Tetragonal CaLaInO4 from first principles

This crystal was derived from SrLaInO4 (I4mm; itself made from SrLaAlO4 by substitution) by replacing Sr by Ca.

PBEsol: plane-wave DFT (Quantum ESPRESSO), gave the structure
HSE06: hybrid DFT (VASP), at the PBEsol geometry
SevenNet-l3i5+D3(BJ): machine-learned potential, relaxed for itself

Computing times, on virtual CPUs of a shared server
Method | k-points | One run
PBEsol (Quantum ESPRESSO) | 6×6×6 | 2.4 min on 6 CPUs
HSE06 (VASP) | 3×3×3 | not given
SevenNet-l3i5+D3(BJ) | n/a | 1.3 s on 1 CPU
One run is the wall time to compute the 7-atom cell from scratch, at fixed geometry with those k-points, plus any analysis of its bands, orbitals and charges, which differs between methods.

A machine-learned potential finds that this structure, once disturbed, distorts and gains at least 137 meV per atom. The HSE06 k-mesh misses a band edge, which was reached by a step of 0.59 eV along the PBEsol bands.

Property | PBEsol | HSE06 | SevenNet-l3i5+D3(BJ)
Band gap (eV) | 2.92 | 4.48 | n/a
Formation energy (eV/atom) | −2.521 | n/a | −2.571
Volume per atom (Å³) | 14.65 | n/a | 14.93

In PBEsol the gap is indirect; the valence edge is mainly O p and In d.

At 0 K, SevenNet-l3i5+D3(BJ) finds it unstable, with imaginary vibration at the zone centre (down to 114i cm⁻¹).

Tetragonal, I4mm (No. 107), with a = 4.101 Å, c = 12.197 Å
O 2a (0, 0, 0.1794), 2a (0, 0, 0.8190), 4b (0, 1/2, 0.0048)
Ca 2a (0, 0, 0.3556)
In 2a (0, 0, 0.9952)
La 2a (0, 0, 0.6411)

In has 6 O at 2.05 to 2.25 Å.